Relaxed structures: Cu2NiO4

Biaxial strain was applied to Cu2NiO4 in the (001) plane. Positive strain is tensile. Indices refer to the conventional cell of the ordered crystal (Imma). The atoms and the rest of the lattice relaxed, so that the only stress is the imposed one.

Cu2NiO4 (Imma), -0.5% biaxial strain in the (001) plane, relaxed in PBE (VASP):
{"group": "Imma", "cell": {"a": 5.633, "b": 5.697, "c": 8.847}, "sites": [["Cu", "4c", 0.25, 0.25, 0.25], ["Cu", "4e", 0, 0.25, 0.8572], ["Ni", "4b", 0, 0, 0.5], ["O", "8h", 0, 0.0228, 0.2824], ["O", "8i", 0.2269, 0.25, 0.5062]]}

Cu2NiO4 (Imma), -1% biaxial strain in the (001) plane, relaxed in PBE (VASP):
{"group": "Imma", "cell": {"a": 5.604, "b": 5.668, "c": 8.91}, "sites": [["Cu", "4c", 0.25, 0.25, 0.25], ["Cu", "4e", 0, 0.25, 0.8565], ["Ni", "4b", 0, 0, 0.5], ["O", "8h", 0, 0.022, 0.2837], ["O", "8i", 0.2285, 0.25, 0.5058]]}

Cu2NiO4 (Imma), -1.5% biaxial strain in the (001) plane, relaxed in PBE (VASP):
{"group": "Imma", "cell": {"a": 5.576, "b": 5.639, "c": 8.971}, "sites": [["Cu", "4c", 0.25, 0.25, 0.25], ["Cu", "4e", 0, 0.25, 0.856], ["Ni", "4b", 0, 0, 0.5], ["O", "8h", 0, 0.0211, 0.285], ["O", "8i", 0.23, 0.25, 0.5054]]}

Cu2NiO4 (Imma), -1.5% biaxial strain in the (001) plane, other dimensions held, relaxed in PBE (VASP):
{"group": "Imma", "cell": {"a": 5.576, "b": 5.639, "c": 8.784}, "sites": [["Cu", "4c", 0.25, 0.25, 0.25], ["Cu", "4e", 0, 0.25, 0.8576], ["Ni", "4b", 0, 0, 0.5], ["O", "8h", 0, 0.0204, 0.2824], ["O", "8i", 0.2292, 0.25, 0.5042]]}
